Relaxed structures: HfTaMo2

In HfTaMo2, every Ta atom was replaced by Ti, Zr or Nb. Each began in the structure of HfTaMo2, and the atoms and the lattice relaxed within its symmetry.

HfTaMo2 (Fm-3m), relaxed in PBEsol (our DFT code):
{"group": "Fm-3m", "cell": {"a": 6.468}, "sites": [["Hf", "4a", 0, 0, 0], ["Mo", "8c", 0.25, 0.25, 0.25], ["Ta", "4b", 0, 0, 0.5]]}

HfTaMo2 (Fm-3m), relaxed in LDA (Quantum ESPRESSO):
{"group": "Fm-3m", "cell": {"a": 6.417}, "sites": [["Hf", "4a", 0, 0, 0], ["Mo", "8c", 0.25, 0.25, 0.25], ["Ta", "4b", 0, 0, 0.5]]}

HfTaMo2 (Fm-3m), relaxed in SCAN (VASP):
{"group": "Fm-3m", "cell": {"a": 6.479}, "sites": [["Hf", "4a", 0, 0, 0], ["Mo", "8c", 0.25, 0.25, 0.25], ["Ta", "4b", 0, 0, 0.5]]}

HfTiMo2 (Fm-3m), relaxed in PBEsol (our DFT code):
{"group": "Fm-3m", "cell": {"a": 6.411}, "sites": [["Hf", "4a", 0, 0, 0], ["Mo", "8c", 0.25, 0.25, 0.25], ["Ti", "4b", 0, 0, 0.5]]}

HfTiMo2 (Fm-3m), relaxed in LDA (Quantum ESPRESSO):
{"group": "Fm-3m", "cell": {"a": 6.355}, "sites": [["Hf", "4a", 0, 0, 0], ["Mo", "8c", 0.25, 0.25, 0.25], ["Ti", "4b", 0, 0, 0.5]]}

HfTiMo2 (Fm-3m), relaxed in SCAN (VASP):
{"group": "Fm-3m", "cell": {"a": 6.434}, "sites": [["Hf", "4a", 0, 0, 0], ["Mo", "8c", 0.25, 0.25, 0.25], ["Ti", "4b", 0, 0, 0.5]]}

HfZrMo2 (Fm-3m), relaxed in PBEsol (our DFT code):
{"group": "Fm-3m", "cell": {"a": 6.583}, "sites": [["Hf", "4a", 0, 0, 0], ["Mo", "8c", 0.25, 0.25, 0.25], ["Zr", "4b", 0, 0, 0.5]]}

HfZrMo2 (Fm-3m), relaxed in LDA (Quantum ESPRESSO):
{"group": "Fm-3m", "cell": {"a": 6.528}, "sites": [["Hf", "4a", 0, 0, 0], ["Mo", "8c", 0.25, 0.25, 0.25], ["Zr", "4b", 0, 0, 0.5]]}

HfZrMo2 (Fm-3m), relaxed in SCAN (VASP):
{"group": "Fm-3m", "cell": {"a": 6.612}, "sites": [["Hf", "4a", 0, 0, 0], ["Mo", "8c", 0.25, 0.25, 0.25], ["Zr", "4b", 0, 0, 0.5]]}

HfNbMo2 (Fm-3m), relaxed in PBEsol (our DFT code):
{"group": "Fm-3m", "cell": {"a": 6.466}, "sites": [["Hf", "4a", 0, 0, 0], ["Mo", "8c", 0.25, 0.25, 0.25], ["Nb", "4b", 0, 0, 0.5]]}

HfNbMo2 (Fm-3m), relaxed in LDA (Quantum ESPRESSO):
{"group": "Fm-3m", "cell": {"a": 6.417}, "sites": [["Hf", "4a", 0, 0, 0], ["Mo", "8c", 0.25, 0.25, 0.25], ["Nb", "4b", 0, 0, 0.5]]}

HfNbMo2 (Fm-3m), relaxed in SCAN (VASP):
{"group": "Fm-3m", "cell": {"a": 6.491}, "sites": [["Hf", "4a", 0, 0, 0], ["Mo", "8c", 0.25, 0.25, 0.25], ["Nb", "4b", 0, 0, 0.5]]}

HfZrMo2 (Fm-3m), held on the lattice of HfTaMo2, relaxed in r2SCAN (our DFT code):
{"group": "Fm-3m", "cell": {"a": 6.517}, "sites": [["Hf", "4a", 0, 0, 0], ["Mo", "8c", 0.25, 0.25, 0.25], ["Zr", "4b", 0, 0, 0.5]]}

HfZrMo2 (Fm-3m), held on the lattice of HfTaMo2, relaxed in PBEsol (our DFT code):
{"group": "Fm-3m", "cell": {"a": 6.468}, "sites": [["Hf", "4a", 0, 0, 0], ["Mo", "8c", 0.25, 0.25, 0.25], ["Zr", "4b", 0, 0, 0.5]]}

HfZrMo2 (Fm-3m), held on the lattice of HfTaMo2, relaxed in LDA (Quantum ESPRESSO):
{"group": "Fm-3m", "cell": {"a": 6.417}, "sites": [["Hf", "4a", 0, 0, 0], ["Mo", "8c", 0.25, 0.25, 0.25], ["Zr", "4b", 0, 0, 0.5]]}

HfZrMo2 (Fm-3m), held on the lattice of HfTaMo2, relaxed in SCAN (VASP):
{"group": "Fm-3m", "cell": {"a": 6.479}, "sites": [["Hf", "4a", 0, 0, 0], ["Mo", "8c", 0.25, 0.25, 0.25], ["Zr", "4b", 0, 0, 0.5]]}
